Relaxed structures: Ag4SeTe

Hydrostatic pressure was applied to Ag4SeTe. The atoms and the lattice relaxed at each pressure.

Ag4SeTe (Pc), at 0.5 GPa, relaxed in r2SCAN (VASP):
{"group": "Pc", "cell": {"a": 7.808, "b": 4.428, "c": 8.939, "beta": 122.91}, "sites": [["Ag", "2a", 0.0366, 0.1275, 0.1592], ["Ag", "2a", 0.3385, 0.3594, 0.8339], ["Ag", "2a", 0.6639, 0.0687, 0.1665], ["Ag", "2a", 0.9837, 0.4053, 0.854], ["Se", "2a", 0.2584, 0.0772, 0.5202], ["Te", "2a", 0.7188, 0.3857, 0.4662]]}

Ag4SeTe (Pc), at 0.5 GPa, relaxed in PBEsol (VASP):
{"group": "Pc", "cell": {"a": 7.699, "b": 4.326, "c": 8.823, "beta": 123.08}, "sites": [["Ag", "2a", 0.0385, 0.1195, 0.1613], ["Ag", "2a", 0.3321, 0.3748, 0.8338], ["Ag", "2a", 0.664, 0.0818, 0.1612], ["Ag", "2a", 0.9803, 0.3971, 0.8532], ["Se", "2a", 0.2666, 0.0892, 0.5263], ["Te", "2a", 0.7185, 0.3864, 0.4642]]}

Ag4SeTe (Pc), at 1 GPa, relaxed in r2SCAN (VASP):
{"group": "Pc", "cell": {"a": 7.807, "b": 4.402, "c": 8.913, "beta": 122.88}, "sites": [["Ag", "2a", 0.0367, 0.1239, 0.1595], ["Ag", "2a", 0.3372, 0.3654, 0.8343], ["Ag", "2a", 0.6634, 0.0702, 0.1653], ["Ag", "2a", 0.9832, 0.4029, 0.8537], ["Se", "2a", 0.2603, 0.0812, 0.5216], ["Te", "2a", 0.7192, 0.3871, 0.4657]]}

Ag4SeTe (Pc), at 1 GPa, relaxed in PBEsol (VASP):
{"group": "Pc", "cell": {"a": 7.698, "b": 4.311, "c": 8.808, "beta": 123.21}, "sites": [["Ag", "2a", 0.0378, 0.1175, 0.1608], ["Ag", "2a", 0.3315, 0.3767, 0.8338], ["Ag", "2a", 0.6642, 0.0808, 0.1612], ["Ag", "2a", 0.9807, 0.3981, 0.8536], ["Se", "2a", 0.2675, 0.0903, 0.5271], ["Te", "2a", 0.7182, 0.3873, 0.4636]]}

Ag4SeTe (Pc), at 1.5 GPa, relaxed in r2SCAN (VASP):
{"group": "Pc", "cell": {"a": 7.806, "b": 4.382, "c": 8.891, "beta": 122.92}, "sites": [["Ag", "2a", 0.0365, 0.1209, 0.1593], ["Ag", "2a", 0.3361, 0.3696, 0.8345], ["Ag", "2a", 0.6632, 0.0707, 0.1646], ["Ag", "2a", 0.9831, 0.4024, 0.8538], ["Se", "2a", 0.2618, 0.0838, 0.5226], ["Te", "2a", 0.7193, 0.3882, 0.4652]]}

Ag4SeTe (Pc), at 1.5 GPa, relaxed in PBEsol (VASP):
{"group": "Pc", "cell": {"a": 7.7, "b": 4.295, "c": 8.789, "beta": 123.3}, "sites": [["Ag", "2a", 0.0374, 0.1152, 0.1603], ["Ag", "2a", 0.3309, 0.3797, 0.8342], ["Ag", "2a", 0.6643, 0.0796, 0.1611], ["Ag", "2a", 0.9809, 0.3986, 0.8537], ["Se", "2a", 0.2685, 0.0922, 0.5279], ["Te", "2a", 0.718, 0.3883, 0.4628]]}
